Computed properties of La4Fe2AlGaC2 (I4/mmm)

This crystal was modelled from Sc2FeGaC (P4/mmm) by replacing Sc by La, then replacing 50% of the Ga by Al in an ordered pattern.

Method
We optimised the atoms and lattice with plane-wave r2SCAN in our DFT code, keeping the symmetry. We then ran LDA+SOC (VASP) on the result. For comparison we relaxed it with the hybrid HSE06 (our DFT code) and PBEsol (our DFT code).

Computing times, on virtual CPUs of a shared AMD EPYC server
Method | k-points | One run
r2SCAN (our DFT code) | 6×6×6 | 2.1 min on 1 CPU
PBEsol (our DFT code) | 6×6×6 | 73 s on 1 CPU
LDA+SOC (VASP) | 6×6×6 | not given
rMS-RPBEl (VASP) | 6×6×6 | not given
r2SCAN+rVV10 (our DFT code) | 6×6×6 | 90 s on 1 CPU
HSE06 (our DFT code) | 6×6×6 | 50 s on 12 CPUs
PBEsol+DMFT (w2dynamics) | 6×6×6 | not given
One run is the wall time to compute the 10-atom cell from scratch, at fixed geometry with those k-points, plus any analysis of its bands, orbitals and charges, which differs between methods. DMFT's k-points and times are for primitive cells, which can have fewer atoms, and one run covers its bands and all the iterations of its loop.

r2SCAN tends to overstate a metal's moments. The formation energy's elemental references include diamond-cubic C. HSE06 tends to make a metal's bands too wide and its moments too large, so a GGA is often nearer to measurement. The density of states is a broadened average over interpolated bands, and can be 20% or more from the value at the Fermi level itself. The spins were started parallel, and another order may lie lower.

Properties
Formation energy (eV/atom): r2SCAN gives −0.227, PBEsol gives −0.211
Spin moment per atom (μB): r2SCAN gives 0.27, HSE06 gives 0.50, PBEsol gives 0.06, LDA+SOC gives 0.02
Volume per atom (Å³): r2SCAN gives 22.00, PBEsol gives 20.48
Bulk modulus (GPa): r2SCAN gives 55, PBEsol gives 90
Density of states within 0.4 eV of E_F (states/eV per atom): r2SCAN gives 0.74, HSE06 gives 0.56, PBEsol gives 0.72, LDA+SOC gives 0.84
Shear modulus (GPa): r2SCAN gives 35, PBEsol gives 42

It has no band gap in r2SCAN. It has none in HSE06 either. LDA in the program GPAW has no result, as it didn't converge within the allowed steps. Dynamical mean-field theory (PBEsol+DMFT in w2dynamics; U = 6.6 eV and J = 0.82 eV on Fe d; no 4f states) describes the paramagnet at 600 K. Such results depend on U and J. The paramagnet is a Fermi liquid. It has a mass enhancement of 2.0 and unscreened d moments of up to 1.0 μB.

Stability
At 0 K, PBEsol finds it unstable, with imaginary vibration at the zone centre (down to 62i cm⁻¹), though HSE06 finds no imaginary vibration at the zone centre.

Structure
The crystal is tetragonal, I4/mmm (No. 139), with a = 7.673 Å, c = 7.474 Å. Its sites are C 4d (0, 1/2, 1/4); La 8f (1/4, 1/4, 1/4); Fe 4c (0, 1/2, 0); Al 2a (0, 0, 0); Ga 2b (0, 0, 1/2).